Tetragonal Ni3B from first principles

The starting structure is a guess, made by putting other elements into another crystal's structure, and relaxing or resizing it with learned potentials.

r2SCAN: meta-GGA DFT (our DFT code), gave the structure
HSE06: hybrid DFT (our DFT code), at the r2SCAN geometry
PBEsol: plane-wave DFT (our DFT code), relaxed for itself
SevenNet-0: machine-learned potential, relaxed for itself

Computing times, on virtual CPUs of a shared AMD EPYC server
Method | k-points | One run
r2SCAN (our DFT code) | 8×8×8 | 3.6 min on 1 CPU
r2SCAN (VASP) | 8×8×8 | not given
PBEsol (our DFT code) | 8×8×8 | 2.6 min on 1 CPU
r2SCAN+rVV10 (our DFT code) | 8×8×8 | 2 min on 1 CPU
HSE06 (our DFT code) | 8×8×8 | 2.2 min on 16 CPUs
SevenNet-0 | n/a | under 1 s on 1 CPU
One run is the wall time to compute the 16-atom cell from scratch, at fixed geometry with those k-points, plus any analysis of its bands, orbitals and charges, which differs between methods.

The properties listed below are for a state with no moment on Ni. HSE06 tends to make a metal's bands too wide and its moments too large, so a GGA is often nearer to measurement. The density of states is a broadened average over interpolated bands, and can be 20% or more from the value at the Fermi level itself.

Property | Method and value
Formation energy (eV/atom) | r2SCAN gives −0.201, PBEsol gives −0.265, SevenNet-0 gives −0.240
Volume per atom (Å³) | r2SCAN gives 9.05, PBEsol gives 9.00, SevenNet-0 gives 9.28
Bulk modulus (GPa) | PBEsol gives 266, SevenNet-0 gives 228
Density of states within 0.4 eV of E_F (states/eV per atom) | r2SCAN gives 0.83, HSE06 gives 0.46, PBEsol gives 0.87
Shear modulus (GPa) | PBEsol gives 77, SevenNet-0 gives 53
Highest phonon at Γ (cm⁻¹) | PBEsol gives 547, SevenNet-0 gives 503

It has no band gap in r2SCAN, and the states at the Fermi level are mainly Ni d. It has none in HSE06 either.

A sample of this composition has been made, with a cell that fits Pnma (Shahbazi et al., 2018).

At 0 K, PBEsol finds no imaginary vibration at the zone centre.

Tetragonal, I-4 (No. 82), with a = 8.354 Å, c = 4.149 Å
B 8g (0.026, 0.211, 0.261)
Ni 8g (0.018, 0.140, 0.760), 8g (0.397, 0.089, 0.005), 8g (0.213, 0.314, 0.021)